Relaxed structures: MgGe2SnTe5

In MgGe2SnTe5, every Te atom was replaced by S or Se. Each began in the structure of MgGe2SnTe5, and the atoms and the lattice relaxed within its symmetry.

MgGe2SnTe5 (P3m1), relaxed in LDA (GPAW):
{"group": "P3m1", "cell": {"a": 4.163, "c": 15.921}, "sites": [["Ge", "1b", "1/3", "2/3", 0.8917], ["Ge", "1c", "2/3", "1/3", 0.1023], ["Mg", "1a", 0, 0, 0.6734], ["Sn", "1a", 0, 0, 0.3302], ["Te", "1a", 0, 0, 0.9949], ["Te", "1b", "1/3", "2/3", 0.201], ["Te", "1b", "1/3", "2/3", 0.5846], ["Te", "1c", "2/3", "1/3", 0.4333], ["Te", "1c", "2/3", "1/3", 0.7886]]}

MgGe2SnS5 (P3m1), relaxed in LDA (GPAW):
{"group": "P3m1", "cell": {"a": 3.756, "c": 14.279}, "sites": [["Ge", "1b", "1/3", "2/3", 0.8848], ["Ge", "1c", "2/3", "1/3", 0.1016], ["Mg", "1a", 0, 0, 0.6511], ["S", "1a", 0, 0, 0.0103], ["S", "1b", "1/3", "2/3", 0.2161], ["S", "1b", "1/3", "2/3", 0.5855], ["S", "1c", "2/3", "1/3", 0.4249], ["S", "1c", "2/3", "1/3", 0.795], ["Sn", "1a", 0, 0, 0.3308]]}

MgGe2SnSe5 (P3m1), relaxed in LDA (GPAW):
{"group": "P3m1", "cell": {"a": 3.915, "c": 14.873}, "sites": [["Ge", "1b", "1/3", "2/3", 0.8869], ["Ge", "1c", "2/3", "1/3", 0.1018], ["Mg", "1a", 0, 0, 0.6592], ["Se", "1a", 0, 0, 0.0046], ["Se", "1b", "1/3", "2/3", 0.2104], ["Se", "1b", "1/3", "2/3", 0.5851], ["Se", "1c", "2/3", "1/3", 0.4291], ["Se", "1c", "2/3", "1/3", 0.7918], ["Sn", "1a", 0, 0, 0.331]]}
